Pb2IrO4 (P4/mmm)

This crystal was modelled from Ba2IrO4 (P4/mmm) by replacing Ba by Pb.

How was it computed?
r2SCAN: meta-GGA DFT (VASP), gave the structure
PBEsol: plane-wave DFT (VASP), relaxed for itself
SevenNet-0: machine-learned potential, relaxed for itself

Computing times, on virtual CPUs of a shared Intel Xeon server
Method | k-points | One run
r2SCAN (VASP) | 6×6×6 | not given
r2SCAN (GPAW) | 6×6×6 | 11 min on 8 CPUs
PBEsol (VASP) | 6×6×6 | not given
SevenNet-0 | n/a | under 1 s on 1 CPU
One run is the wall time to compute the 14-atom cell from scratch, at fixed geometry with those k-points, plus any analysis of its bands, orbitals and charges, which differs between methods.

A machine-learned potential finds that this structure, once disturbed, distorts and gains at least 21 meV per atom. The density of states is a broadened average over interpolated bands, and can be 20% or more from the value at the Fermi level itself. A review of the runs doubts the band gap, density of states, formation energy and volume per atom from r2SCAN (VASP), as a missing or small moment may come from starting with too little spin, or none.

Where are the atoms?
The crystal is tetragonal (P4/mmm). Its 14-atom cell in fractional coordinates:
a, b, c = 6.777, 6.777, 6.777 Å; α, β, γ = 76.87°, 56.94°, 103.13°
O 0.7718 0.7718 0
O 0.2282 0.2282 0
O 0.5 0.7718 0.7282
O 0.5 0.2282 0.2718
O 0.2718 0.7718 0.5
O 0.7282 0.2282 0.5
O 0 0.7718 0.2282
O 0 0.2282 0.7718
Pb 0.5 0.5 0.5
Pb 0.5 0 0
Pb 0 0.5 0
Pb 0 0 0.5
Ir 0 0 0
Ir 0.5 0 0.5

What does the calculation predict?
Property | r2SCAN | PBEsol | SevenNet-0
Formation energy (eV/atom) | −0.813 | −0.784 | −0.798
Volume per atom (Å³) | 16.38 | 15.90 | 17.22
Density of states within 0.4 eV of E_F (states/eV per atom) | 0.76 | 0.70 | n/a

It has no band gap in r2SCAN, and the states at the Fermi level are mainly Ir d and O p.

What is known of its stability?
At 0 K, SevenNet-0 finds it unstable, with imaginary vibration at the zone centre (down to 109i cm⁻¹).